Relaxed structures: Mg4La2AuAg

Biaxial strain was applied to Mg4La2AuAg in the (010) plane. Positive strain is tensile. Indices refer to the conventional cell of the ordered crystal (Amm2). The atoms and the rest of the lattice relaxed, so that the only stress is the imposed one.

Mg4La2AuAg (Amm2), relaxed in r2SCAN (VASP):
{"group": "Amm2", "cell": {"a": 8.151, "b": 13.882, "c": 10.568}, "sites": [["Ag", "2b", 0.5, 0, 0.1653], ["Ag", "4d", 0, 0.1675, 0.1212], ["Au", "2a", 0, 0, 0.6229], ["Au", "4e", 0.5, 0.1655, 0.6635], ["La", "2a", 0, 0, 0.3364], ["La", "2b", 0.5, 0, 0.4538], ["La", "4d", 0, 0.1638, 0.8335], ["La", "4e", 0.5, 0.1693, 0.9508], ["Mg", "4c", 0.1957, 0, 0.0431], ["Mg", "4c", 0.3068, 0, 0.7419], ["Mg", "8f", 0.195, 0.165, 0.5437], ["Mg", "8f", 0.3063, 0.1685, 0.2424]]}

Mg4La2AuAg (Amm2), relaxed in PBEsol (VASP):
{"group": "Amm2", "cell": {"a": 8.084, "b": 13.684, "c": 10.483}, "sites": [["Ag", "2b", 0.5, 0, 0.1663], ["Ag", "4d", 0, 0.1673, 0.1202], ["Au", "2a", 0, 0, 0.6216], ["Au", "4e", 0.5, 0.1658, 0.6647], ["La", "2a", 0, 0, 0.3346], ["La", "2b", 0.5, 0, 0.4558], ["La", "4d", 0, 0.164, 0.8315], ["La", "4e", 0.5, 0.1691, 0.9527], ["Mg", "4c", 0.1956, 0, 0.0409], ["Mg", "4c", 0.3068, 0, 0.7444], ["Mg", "8f", 0.1947, 0.1654, 0.5412], ["Mg", "8f", 0.306, 0.1681, 0.2447]]}

Mg4La2AuAg (Amm2), +1.2% biaxial strain in the (010) plane, relaxed in r2SCAN (VASP):
{"group": "Amm2", "cell": {"a": 8.247, "b": 13.675, "c": 10.699}, "sites": [["Ag", "2b", 0.5, 0, 0.1649], ["Ag", "4d", 0, 0.1674, 0.1217], ["Au", "2a", 0, 0, 0.6237], ["Au", "4e", 0.5, 0.1656, 0.6627], ["La", "2a", 0, 0, 0.3373], ["La", "2b", 0.5, 0, 0.4534], ["La", "4d", 0, 0.1639, 0.8339], ["La", "4e", 0.5, 0.1692, 0.9502], ["Mg", "4c", 0.1962, 0, 0.0435], ["Mg", "4c", 0.3065, 0, 0.7413], ["Mg", "8f", 0.1955, 0.1649, 0.5442], ["Mg", "8f", 0.3059, 0.1686, 0.242]]}

Mg4La2AuAg (Amm2), +1.2% biaxial strain in the (010) plane, relaxed in PBEsol (VASP):
{"group": "Amm2", "cell": {"a": 8.181, "b": 13.482, "c": 10.609}, "sites": [["Ag", "2b", 0.5, 0, 0.1659], ["Ag", "4d", 0, 0.1671, 0.1206], ["Au", "2a", 0, 0, 0.6223], ["Au", "4e", 0.5, 0.166, 0.664], ["La", "2a", 0, 0, 0.3353], ["La", "2b", 0.5, 0, 0.4555], ["La", "4d", 0, 0.164, 0.8319], ["La", "4e", 0.5, 0.1692, 0.9521], ["Mg", "4c", 0.1963, 0, 0.0412], ["Mg", "4c", 0.3064, 0, 0.744], ["Mg", "8f", 0.1953, 0.1653, 0.5417], ["Mg", "8f", 0.3055, 0.1681, 0.2444]]}

Mg4La2AuAg (Amm2), +2.4% biaxial strain in the (010) plane, relaxed in r2SCAN (VASP):
{"group": "Amm2", "cell": {"a": 8.345, "b": 13.466, "c": 10.826}, "sites": [["Ag", "2b", 0.5, 0, 0.1643], ["Ag", "4d", 0, 0.1673, 0.1223], ["Au", "2a", 0, 0, 0.6247], ["Au", "4e", 0.5, 0.1657, 0.6616], ["La", "2a", 0, 0, 0.3378], ["La", "2b", 0.5, 0, 0.4529], ["La", "4d", 0, 0.1638, 0.8346], ["La", "4e", 0.5, 0.1692, 0.9497], ["Mg", "4c", 0.1969, 0, 0.044], ["Mg", "4c", 0.3063, 0, 0.7409], ["Mg", "8f", 0.196, 0.1647, 0.5446], ["Mg", "8f", 0.3055, 0.1688, 0.2417]]}

Mg4La2AuAg (Amm2), +2.4% biaxial strain in the (010) plane, relaxed in PBEsol (VASP):
{"group": "Amm2", "cell": {"a": 8.278, "b": 13.283, "c": 10.735}, "sites": [["Ag", "2b", 0.5, 0, 0.1652], ["Ag", "4d", 0, 0.167, 0.1212], ["Au", "2a", 0, 0, 0.6232], ["Au", "4e", 0.5, 0.1661, 0.663], ["La", "2a", 0, 0, 0.3361], ["La", "2b", 0.5, 0, 0.455], ["La", "4d", 0, 0.1639, 0.8325], ["La", "4e", 0.5, 0.1692, 0.9515], ["Mg", "4c", 0.1969, 0, 0.0415], ["Mg", "4c", 0.3061, 0, 0.7435], ["Mg", "8f", 0.1959, 0.1653, 0.5421], ["Mg", "8f", 0.305, 0.1682, 0.2441]]}

Mg4La2AuAg (Amm2), +3.6% biaxial strain in the (010) plane, relaxed in r2SCAN (VASP):
{"group": "Amm2", "cell": {"a": 8.443, "b": 13.244, "c": 10.953}, "sites": [["Ag", "2b", 0.5, 0, 0.1638], ["Ag", "4d", 0, 0.1673, 0.1228], ["Au", "2a", 0, 0, 0.6256], ["Au", "4e", 0.5, 0.1657, 0.6607], ["La", "2a", 0, 0, 0.3382], ["La", "2b", 0.5, 0, 0.4524], ["La", "4d", 0, 0.1638, 0.8349], ["La", "4e", 0.5, 0.1694, 0.9495], ["Mg", "4c", 0.1976, 0, 0.0441], ["Mg", "4c", 0.306, 0, 0.7409], ["Mg", "8f", 0.1965, 0.1646, 0.5448], ["Mg", "8f", 0.305, 0.1689, 0.2416]]}

Mg4La2AuAg (Amm2), +3.6% biaxial strain in the (010) plane, relaxed in PBEsol (VASP):
{"group": "Amm2", "cell": {"a": 8.375, "b": 13.063, "c": 10.86}, "sites": [["Ag", "2b", 0.5, 0, 0.1645], ["Ag", "4d", 0, 0.1668, 0.1218], ["Au", "2a", 0, 0, 0.6243], ["Au", "4e", 0.5, 0.1663, 0.662], ["La", "2a", 0, 0, 0.3367], ["La", "2b", 0.5, 0, 0.4548], ["La", "4d", 0, 0.1639, 0.8328], ["La", "4e", 0.5, 0.1693, 0.9511], ["Mg", "4c", 0.1976, 0, 0.0415], ["Mg", "4c", 0.3056, 0, 0.7434], ["Mg", "8f", 0.1965, 0.1653, 0.5422], ["Mg", "8f", 0.3044, 0.1682, 0.2441]]}

Mg4La2AuAg (Amm2), +3.6% biaxial strain in the (010) plane, other dimensions held, relaxed in r2SCAN (VASP):
{"group": "Amm2", "cell": {"a": 8.443, "b": 13.878, "c": 10.953}, "sites": [["Ag", "2b", 0.5, 0, 0.1631], ["Ag", "4d", 0, 0.1675, 0.1237], ["Au", "2a", 0, 0, 0.6263], ["Au", "4e", 0.5, 0.1654, 0.6601], ["La", "2a", 0, 0, 0.3399], ["La", "2b", 0.5, 0, 0.4528], ["La", "4d", 0, 0.1633, 0.8351], ["La", "4e", 0.5, 0.1694, 0.9481], ["Mg", "4c", 0.1962, 0, 0.0459], ["Mg", "4c", 0.3068, 0, 0.7388], ["Mg", "8f", 0.1959, 0.1647, 0.5467], ["Mg", "8f", 0.3064, 0.169, 0.2397]]}

Mg4La2AuAg (Amm2), +3.6% biaxial strain in the (010) plane, other dimensions held, relaxed in PBEsol (VASP):
{"group": "Amm2", "cell": {"a": 8.375, "b": 13.684, "c": 10.86}, "sites": [["Ag", "2b", 0.5, 0, 0.1641], ["Ag", "4d", 0, 0.1672, 0.1224], ["Au", "2a", 0, 0, 0.6247], ["Au", "4e", 0.5, 0.1658, 0.6616], ["La", "2a", 0, 0, 0.3377], ["La", "2b", 0.5, 0, 0.4553], ["La", "4d", 0, 0.1635, 0.8327], ["La", "4e", 0.5, 0.1696, 0.9504], ["Mg", "4c", 0.1961, 0, 0.0432], ["Mg", "4c", 0.3068, 0, 0.7418], ["Mg", "8f", 0.1954, 0.1651, 0.5439], ["Mg", "8f", 0.306, 0.1684, 0.2423]]}
